Monoclinic VPt4Pd2 from first principles

The starting structure is a calculated one from the Alexandria database (agm005923305).

Method
Our DFT code relaxed the cell in r2SCAN, with our DFT code's soft PAW datasets, plane waves to 500 eV, Gaussian smearing of 0.1 eV. That geometry also served for the hybrid HSE06 (our DFT code). A copy was also relaxed with PBEsol (our DFT code) and the machine-learned potential SevenNet-0.

Computing times, on virtual CPUs of a shared Intel Xeon server
Method | k-points | One run
r2SCAN (our DFT code) | 11×11×6 | 3 min on 1 CPU
r2SCAN (VASP) | 11×11×6 | not given
PBEsol (our DFT code) | 11×11×6 | 95 s on 1 CPU
r2SCAN+SOC (our DFT code) | 11×11×6 | 2.9 min on 4 CPUs
rMS-RPBEl (VASP) | 11×11×6 | not given
HSE06 (our DFT code) | 10×10×6 | 86 s on 12 CPUs
SevenNet-0 | n/a | under 1 s on 1 CPU
One run is the wall time to compute the 7-atom cell from scratch, at fixed geometry with those k-points, plus any analysis of its bands, orbitals and charges, which differs between methods.

HSE06 tends to make a metal's bands too wide and its moments too large, so a GGA is often nearer to measurement. The density of states is a broadened average over interpolated bands, and can be 20% or more from the value at the Fermi level itself.

Properties
Property | r2SCAN | HSE06 | PBEsol | SevenNet-0
Formation energy (eV/atom) | −0.272 | n/a | −0.270 | −0.260
Volume per atom (Å³) | 14.75 | n/a | 14.49 | 15.20
Bulk modulus (GPa) | n/a | n/a | 263 | 210
Density of states at E_F (states/eV per atom) | 0.94 | 0.68 | 0.98 | n/a
Shear modulus (GPa) | n/a | n/a | 97 | 46
Debye temperature from elasticity (K) | n/a | n/a | 327 | 228
Highest phonon at Γ (cm⁻¹) | n/a | n/a | 216 | 187

It has no band gap in r2SCAN, and the states at the Fermi level are mainly Pt d and V d. It has none in HSE06 either.

Stability
At 0 K, PBEsol finds no imaginary vibration at the zone centre.

Structure
data_VPt4Pd2
_symmetry_space_group_name_H-M 'C2/m'
_symmetry_Int_Tables_number 12
_cell_length_a 8.736
_cell_length_b 3.872
_cell_length_c 6.173
_cell_angle_alpha 90
_cell_angle_beta 98.39
_cell_angle_gamma 90
loop_
_atom_site_label
_atom_site_fract_x
_atom_site_fract_y
_atom_site_fract_z
V1 0 0 0
Pd1 0.7143 0 0.1344
Pt1 0.1448 0 0.4204
Pt2 0.4342 0 0.2784